Relaxed structures: Mg3CdZn2O6

In Mg3CdZn2O6, one Zn atom in 8 (site 1 of 2) was replaced by Al, Cu or Hg. All runs used one cell of 48 atoms, in which the atoms and the lattice relaxed.

Mg3CdZn2O6 (Pmm2), relaxed in r2SCAN:
{"group": "Pmm2", "cell": {"a": 3.279, "b": 3.282, "c": 13.917}, "sites": [["Cd", "1a", 0, 0, 0.6664], ["Mg", "1a", 0, 0, 0.0072], ["Mg", "1d", 0.5, 0.5, 0.1673], ["Mg", "1d", 0.5, 0.5, 0.4841], ["O", "1b", 0, 0.5, 0.2455], ["O", "1b", 0, 0.5, 0.5626], ["O", "1b", 0, 0.5, 0.9291], ["O", "1c", 0.5, 0, 0.0873], ["O", "1c", 0.5, 0, 0.4057], ["O", "1c", 0.5, 0, 0.7699], ["Zn", "1a", 0, 0, 0.3256], ["Zn", "1d", 0.5, 0.5, 0.8492]]}

Mg3CdZn2O6 (Pmm2), relaxed in PBEsol:
{"group": "Pmm2", "cell": {"a": 3.285, "b": 3.288, "c": 13.867}, "sites": [["Cd", "1a", 0, 0, 0.6666], ["Mg", "1a", 0, 0, 0.0065], ["Mg", "1d", 0.5, 0.5, 0.1677], ["Mg", "1d", 0.5, 0.5, 0.4847], ["O", "1b", 0, 0.5, 0.2463], ["O", "1b", 0, 0.5, 0.5635], ["O", "1b", 0, 0.5, 0.928], ["O", "1c", 0.5, 0, 0.0871], ["O", "1c", 0.5, 0, 0.4057], ["O", "1c", 0.5, 0, 0.7695], ["Zn", "1a", 0, 0, 0.326], ["Zn", "1d", 0.5, 0.5, 0.8485]]}

Mg3CdZn2O6 (Pmm2), relaxed in HSE06:
{"group": "Pmm2", "cell": {"a": 3.286, "b": 3.289, "c": 13.915}, "sites": [["Cd", "1b", 0, 0.5, 0.6662], ["Mg", "1b", 0, 0.5, 0.0074], ["Mg", "1c", 0.5, 0, 0.167], ["Mg", "1c", 0.5, 0, 0.4847], ["O", "1a", 0, 0, 0.2452], ["O", "1a", 0, 0, 0.5633], ["O", "1a", 0, 0, 0.9293], ["O", "1d", 0.5, 0.5, 0.0872], ["O", "1d", 0.5, 0.5, 0.4062], ["O", "1d", 0.5, 0.5, 0.7688], ["Zn", "1b", 0, 0.5, 0.3257], ["Zn", "1c", 0.5, 0, 0.8489]]}

Mg3CdZn2O6 (Pmm2), relaxed in CAM-B3LYP:
{"group": "Pmm2", "cell": {"a": 3.277, "b": 3.279, "c": 13.898}, "sites": [["Cd", "1b", 0, 0.5, 0.6661], ["Mg", "1b", 0, 0.5, 0.0077], ["Mg", "1c", 0.5, 0, 0.1668], ["Mg", "1c", 0.5, 0, 0.4846], ["O", "1a", 0, 0, 0.2449], ["O", "1a", 0, 0, 0.5631], ["O", "1a", 0, 0, 0.9297], ["O", "1d", 0.5, 0.5, 0.0873], ["O", "1d", 0.5, 0.5, 0.4063], ["O", "1d", 0.5, 0.5, 0.7688], ["Zn", "1b", 0, 0.5, 0.3256], ["Zn", "1c", 0.5, 0, 0.8492]]}

Al substituting for Zn (site 1 of 2) in Mg3CdZn2O6 (Pmm2), 1 in 8, relaxed in r2SCAN:
{"group": "Fmm2", "cell": {"a": 6.541, "b": 13.065, "c": 27.962}, "sites": [["Al", "4a", 0, 0, 0.6999], ["Cd", "16e", 0.2496, 0.1237, 0.7916], ["Mg", "4a", 0, 0, 0.0411], ["Mg", "4a", 0, 0, 0.3829], ["Mg", "4a", 0, 0, 0.541], ["Mg", "4a", 0, 0, 0.883], ["Mg", "8c", 0, 0.2497, 0.0417], ["Mg", "8c", 0, 0.2498, 0.3824], ["Mg", "16e", 0.2494, 0.1242, 0.1216], ["O", "8b", 0.25, 0.25, 0.0828], ["O", "8b", 0.25, 0.25, 0.2395], ["O", "8b", 0.25, 0.25, 0.4222], ["O", "8c", 0, 0.1128, 0.6628], ["O", "8c", 0, 0.1243, 0.3433], ["O", "8c", 0, 0.1246, 0.8436], ["O", "8c", 0, 0.1254, 0.0028], ["O", "8c", 0, 0.1257, 0.5029], ["O", "8c", 0, 0.1264, 0.1605], ["O", "8d", 0.2288, 0, 0.7346], ["O", "8d", 0.2498, 0, 0.4227], ["O", "8d", 0.2498, 0, 0.5816], ["Zn", "4a", 0, 0, 0.2005], ["Zn", "8c", 0, 0.2499, 0.7017], ["Zn", "16e", 0.25, 0.1254, 0.4621]]}

Al substituting for Zn (site 1 of 2) in Mg3CdZn2O6 (Pmm2), 1 in 8, relaxed in PBEsol:
{"group": "Fmm2", "cell": {"a": 6.551, "b": 13.088, "c": 27.884}, "sites": [["Al", "4a", 0, 0, 0.7008], ["Cd", "16e", 0.2492, 0.1241, 0.7916], ["Mg", "4a", 0, 0, 0.0409], ["Mg", "4a", 0, 0, 0.3826], ["Mg", "4a", 0, 0, 0.5408], ["Mg", "4a", 0, 0, 0.8828], ["Mg", "8c", 0, 0.2496, 0.0415], ["Mg", "8c", 0, 0.2497, 0.3821], ["Mg", "16e", 0.2495, 0.1242, 0.1219], ["O", "8b", 0.25, 0.25, 0.0828], ["O", "8b", 0.25, 0.25, 0.2397], ["O", "8b", 0.25, 0.25, 0.422], ["O", "8c", 0, 0.1131, 0.6634], ["O", "8c", 0, 0.1242, 0.3426], ["O", "8c", 0, 0.1246, 0.8432], ["O", "8c", 0, 0.1253, 0.0024], ["O", "8c", 0, 0.1257, 0.5025], ["O", "8c", 0, 0.1264, 0.1611], ["O", "8d", 0.2305, 0, 0.7354], ["O", "8d", 0.2496, 0, 0.4226], ["O", "8d", 0.2498, 0, 0.5817], ["Zn", "4a", 0, 0, 0.2006], ["Zn", "8c", 0, 0.2497, 0.702], ["Zn", "16e", 0.25, 0.1254, 0.4619]]}

Al substituting for Zn (site 1 of 2) in Mg3CdZn2O6 (Pmm2), 1 in 8, relaxed in HSE06:
{"group": "Fmm2", "cell": {"a": 6.555, "b": 13.093, "c": 27.952}, "sites": [["Al", "4a", 0, 0, 0.6999], ["Cd", "16e", 0.2493, 0.1234, 0.7917], ["Mg", "4a", 0, 0, 0.0413], ["Mg", "4a", 0, 0, 0.3825], ["Mg", "4a", 0, 0, 0.5412], ["Mg", "4a", 0, 0, 0.8827], ["Mg", "8c", 0, 0.2497, 0.0419], ["Mg", "8c", 0, 0.2498, 0.3822], ["Mg", "16e", 0.2493, 0.1241, 0.1216], ["O", "8b", 0.25, 0.25, 0.0828], ["O", "8b", 0.25, 0.25, 0.2401], ["O", "8b", 0.25, 0.25, 0.4221], ["O", "8c", 0, 0.1128, 0.6628], ["O", "8c", 0, 0.1244, 0.343], ["O", "8c", 0, 0.1248, 0.8434], ["O", "8c", 0, 0.1254, 0.003], ["O", "8c", 0, 0.1257, 0.5031], ["O", "8c", 0, 0.1267, 0.1603], ["O", "8d", 0.2283, 0, 0.7346], ["O", "8d", 0.2498, 0, 0.4225], ["O", "8d", 0.2499, 0, 0.5816], ["Zn", "4a", 0, 0, 0.2002], ["Zn", "8c", 0, 0.2499, 0.7021], ["Zn", "16e", 0.2499, 0.1253, 0.4621]]}

Cu substituting for Zn (site 1 of 2) in Mg3CdZn2O6 (Pmm2), 1 in 8, spin-polarized, relaxed in r2SCAN:
{"group": "Fmm2", "cell": {"a": 6.612, "b": 13.222, "c": 27.376}, "sites": [["Cd", "16e", 0.249, 0.1226, 0.791], ["Cu", "4a", 0, 0, 0.6974], ["Mg", "4a", 0, 0, 0.0422], ["Mg", "4a", 0, 0, 0.383], ["Mg", "4a", 0, 0, 0.5414], ["Mg", "4a", 0, 0, 0.8832], ["Mg", "8c", 0, 0.2497, 0.0416], ["Mg", "8c", 0, 0.2498, 0.3825], ["Mg", "16e", 0.2487, 0.1256, 0.6221], ["O", "8b", 0.25, 0.25, 0.0816], ["O", "8b", 0.25, 0.25, 0.2408], ["O", "8b", 0.25, 0.25, 0.4221], ["O", "8c", 0, 0.1244, 0.3433], ["O", "8c", 0, 0.1244, 0.8436], ["O", "8c", 0, 0.1245, 0.0026], ["O", "8c", 0, 0.1252, 0.5025], ["O", "8c", 0, 0.1257, 0.1599], ["O", "8c", 0, 0.1283, 0.6624], ["O", "8d", 0.2482, 0, 0.5822], ["O", "8d", 0.2488, 0, 0.2374], ["O", "8d", 0.2498, 0, 0.4224], ["Zn", "4a", 0, 0, 0.1987], ["Zn", "8c", 0, 0.2474, 0.2016], ["Zn", "16e", 0.2498, 0.1252, 0.9623]]}

Cu substituting for Zn (site 1 of 2) in Mg3CdZn2O6 (Pmm2), 1 in 8, spin-polarized, relaxed in PBEsol:
{"group": "Fmm2", "cell": {"a": 6.602, "b": 13.224, "c": 27.413}, "sites": [["Cd", "16e", 0.2491, 0.1228, 0.7911], ["Cu", "4a", 0, 0, 0.6972], ["Mg", "4a", 0, 0, 0.0418], ["Mg", "4a", 0, 0, 0.3826], ["Mg", "4a", 0, 0, 0.5412], ["Mg", "4a", 0, 0, 0.8829], ["Mg", "8c", 0, 0.2498, 0.0413], ["Mg", "8c", 0, 0.2498, 0.3822], ["Mg", "16e", 0.2491, 0.1254, 0.6223], ["O", "8b", 0.25, 0.25, 0.0817], ["O", "8b", 0.25, 0.25, 0.2411], ["O", "8b", 0.25, 0.25, 0.4221], ["O", "8c", 0, 0.1245, 0.3429], ["O", "8c", 0, 0.1246, 0.8432], ["O", "8c", 0, 0.1247, 0.0022], ["O", "8c", 0, 0.1252, 0.1608], ["O", "8c", 0, 0.1252, 0.5021], ["O", "8c", 0, 0.1286, 0.6625], ["O", "8d", 0.2486, 0, 0.5821], ["O", "8d", 0.2487, 0, 0.7378], ["O", "8d", 0.2498, 0, 0.4224], ["Zn", "4a", 0, 0, 0.1997], ["Zn", "8c", 0, 0.2476, 0.2019], ["Zn", "16e", 0.2499, 0.1251, 0.9621]]}

Cu substituting for Zn (site 1 of 2) in Mg3CdZn2O6 (Pmm2), 1 in 8, spin-polarized, relaxed in HSE06:
{"group": "Fmm2", "cell": {"a": 6.621, "b": 13.23, "c": 27.442}, "sites": [["Cd", "16e", 0.2496, 0.1232, 0.7912], ["Cu", "4a", 0, 0, 0.6994], ["Mg", "4a", 0, 0, 0.0423], ["Mg", "4a", 0, 0, 0.3827], ["Mg", "4a", 0, 0, 0.5416], ["Mg", "4a", 0, 0, 0.8828], ["Mg", "8c", 0, 0.2497, 0.0417], ["Mg", "8c", 0, 0.2499, 0.3823], ["Mg", "16e", 0.2484, 0.1255, 0.6219], ["O", "8b", 0.25, 0.25, 0.0816], ["O", "8b", 0.25, 0.25, 0.2412], ["O", "8b", 0.25, 0.25, 0.4217], ["O", "8c", 0, 0.1245, 0.8431], ["O", "8c", 0, 0.1245, 0.343], ["O", "8c", 0, 0.1246, 0.0027], ["O", "8c", 0, 0.1252, 0.5026], ["O", "8c", 0, 0.1257, 0.1598], ["O", "8c", 0, 0.1272, 0.6622], ["O", "8d", 0.2479, 0, 0.2382], ["O", "8d", 0.2484, 0, 0.5821], ["O", "8d", 0.2499, 0, 0.422], ["Zn", "4a", 0, 0, 0.1988], ["Zn", "8c", 0, 0.2481, 0.2014], ["Zn", "16e", 0.2498, 0.1251, 0.9623]]}

Cu substituting for Zn (site 1 of 2) in Mg3CdZn2O6 (Pmm2), 1 in 8, spin-polarized, relaxed in CAM-B3LYP:
{"group": "Fmm2", "cell": {"a": 6.596, "b": 13.18, "c": 27.463}, "sites": [["Cd", "16e", 0.2497, 0.1235, 0.7913], ["Cu", "4a", 0, 0, 0.6997], ["Mg", "4a", 0, 0, 0.0423], ["Mg", "4a", 0, 0, 0.3828], ["Mg", "4a", 0, 0, 0.5417], ["Mg", "4a", 0, 0, 0.8829], ["Mg", "8c", 0, 0.2497, 0.0418], ["Mg", "8c", 0, 0.2499, 0.3824], ["Mg", "16e", 0.2486, 0.1254, 0.6217], ["O", "8b", 0.25, 0.25, 0.0816], ["O", "8b", 0.25, 0.25, 0.2411], ["O", "8b", 0.25, 0.25, 0.4217], ["O", "8c", 0, 0.1245, 0.8432], ["O", "8c", 0, 0.1245, 0.3431], ["O", "8c", 0, 0.1247, 0.0028], ["O", "8c", 0, 0.1252, 0.5027], ["O", "8c", 0, 0.1257, 0.1597], ["O", "8c", 0, 0.1269, 0.6619], ["O", "8d", 0.2476, 0, 0.2384], ["O", "8d", 0.2486, 0, 0.582], ["O", "8d", 0.2499, 0, 0.422], ["Zn", "4a", 0, 0, 0.1988], ["Zn", "8c", 0, 0.2483, 0.2011], ["Zn", "16e", 0.2499, 0.1251, 0.9623]]}

Hg substituting for Zn (site 1 of 2) in Mg3CdZn2O6 (Pmm2), 1 in 8, relaxed in r2SCAN:
{"group": "Fmm2", "cell": {"a": 6.604, "b": 13.208, "c": 27.935}, "sites": [["Cd", "16e", 0.2479, 0.1282, 0.2941], ["Hg", "4a", 0, 0, 0.6993], ["Mg", "4a", 0, 0, 0.0409], ["Mg", "4a", 0, 0, 0.3837], ["Mg", "4a", 0, 0, 0.541], ["Mg", "4a", 0, 0, 0.8832], ["Mg", "8c", 0, 0.2493, 0.5393], ["Mg", "8c", 0, 0.2494, 0.8848], ["Mg", "16e", 0.2471, 0.1272, 0.1191], ["O", "8b", 0.25, 0.25, 0.0783], ["O", "8b", 0.25, 0.25, 0.2403], ["O", "8b", 0.25, 0.25, 0.4234], ["O", "8c", 0, 0.1225, 0.1594], ["O", "8c", 0, 0.1236, 0.5015], ["O", "8c", 0, 0.1242, 0.0018], ["O", "8c", 0, 0.1258, 0.8449], ["O", "8c", 0, 0.1265, 0.346], ["O", "8c", 0, 0.1414, 0.6554], ["O", "8d", 0.2249, 0, 0.2461], ["O", "8d", 0.2492, 0, 0.9222], ["O", "8d", 0.2497, 0, 0.5808], ["Zn", "4a", 0, 0, 0.2001], ["Zn", "8c", 0, 0.2441, 0.2009], ["Zn", "16e", 0.2498, 0.124, 0.9622]]}

Hg substituting for Zn (site 1 of 2) in Mg3CdZn2O6 (Pmm2), 1 in 8, relaxed in PBEsol:
{"group": "Fmm2", "cell": {"a": 6.614, "b": 13.232, "c": 27.837}, "sites": [["Cd", "16e", 0.2481, 0.1281, 0.294], ["Hg", "4a", 0, 0, 0.6992], ["Mg", "4a", 0, 0, 0.0407], ["Mg", "4a", 0, 0, 0.3834], ["Mg", "4a", 0, 0, 0.5408], ["Mg", "4a", 0, 0, 0.8829], ["Mg", "8c", 0, 0.2492, 0.5392], ["Mg", "8c", 0, 0.2494, 0.8845], ["Mg", "16e", 0.247, 0.1271, 0.1195], ["O", "8b", 0.25, 0.25, 0.0785], ["O", "8b", 0.25, 0.25, 0.2406], ["O", "8b", 0.25, 0.25, 0.4234], ["O", "8c", 0, 0.1225, 0.16], ["O", "8c", 0, 0.1236, 0.5012], ["O", "8c", 0, 0.1242, 0.0014], ["O", "8c", 0, 0.1257, 0.8444], ["O", "8c", 0, 0.1265, 0.3456], ["O", "8c", 0, 0.1416, 0.6561], ["O", "8d", 0.226, 0, 0.2461], ["O", "8d", 0.2492, 0, 0.9221], ["O", "8d", 0.2497, 0, 0.5809], ["Zn", "4a", 0, 0, 0.2004], ["Zn", "8c", 0, 0.2441, 0.2014], ["Zn", "16e", 0.2498, 0.124, 0.962]]}

Hg substituting for Zn (site 1 of 2) in Mg3CdZn2O6 (Pmm2), 1 in 8, relaxed in HSE06:
{"group": "Fmm2", "cell": {"a": 6.617, "b": 13.233, "c": 27.926}, "sites": [["Cd", "16e", 0.2479, 0.1277, 0.2941], ["Hg", "4a", 0, 0, 0.6991], ["Mg", "4a", 0, 0, 0.041], ["Mg", "4a", 0, 0, 0.3834], ["Mg", "4a", 0, 0, 0.5412], ["Mg", "4a", 0, 0, 0.883], ["Mg", "8c", 0, 0.2493, 0.5396], ["Mg", "8c", 0, 0.2494, 0.8844], ["Mg", "16e", 0.2471, 0.1272, 0.1191], ["O", "8b", 0.25, 0.25, 0.0785], ["O", "8b", 0.25, 0.25, 0.241], ["O", "8b", 0.25, 0.25, 0.4231], ["O", "8c", 0, 0.1227, 0.1594], ["O", "8c", 0, 0.1237, 0.5017], ["O", "8c", 0, 0.1242, 0.002], ["O", "8c", 0, 0.1257, 0.8444], ["O", "8c", 0, 0.1264, 0.3456], ["O", "8c", 0, 0.1402, 0.6556], ["O", "8d", 0.2277, 0, 0.2461], ["O", "8d", 0.2492, 0, 0.9219], ["O", "8d", 0.2497, 0, 0.5809], ["Zn", "4a", 0, 0, 0.2004], ["Zn", "8c", 0, 0.2446, 0.201], ["Zn", "16e", 0.2498, 0.1241, 0.9622]]}

Hg substituting for Zn (site 1 of 2) in Mg3CdZn2O6 (Pmm2), 1 in 8, relaxed in CAM-B3LYP:
{"group": "Fmm2", "cell": {"a": 6.598, "b": 13.195, "c": 27.901}, "sites": [["Cd", "16e", 0.2477, 0.1277, 0.2059], ["Hg", "4a", 0, 0, 0.8007], ["Mg", "4a", 0, 0, 0.1165], ["Mg", "4a", 0, 0, 0.4589], ["Mg", "4a", 0, 0, 0.617], ["Mg", "4a", 0, 0, 0.9588], ["Mg", "8c", 0, 0.2493, 0.9603], ["Mg", "8c", 0, 0.2494, 0.6156], ["Mg", "16e", 0.2471, 0.1272, 0.381], ["O", "8b", 0.25, 0.25, 0.077], ["O", "8b", 0.25, 0.25, 0.259], ["O", "8b", 0.25, 0.25, 0.4215], ["O", "8c", 0, 0.1227, 0.3407], ["O", "8c", 0, 0.1237, 0.9981], ["O", "8c", 0, 0.1243, 0.4979], ["O", "8c", 0, 0.1257, 0.6555], ["O", "8c", 0, 0.1264, 0.1543], ["O", "8c", 0, 0.1399, 0.8446], ["O", "8d", 0.2275, 0, 0.2539], ["O", "8d", 0.2492, 0, 0.5781], ["O", "8d", 0.2497, 0, 0.9191], ["Zn", "4a", 0, 0, 0.2996], ["Zn", "8c", 0, 0.2448, 0.2992], ["Zn", "16e", 0.2499, 0.1241, 0.5378]]}
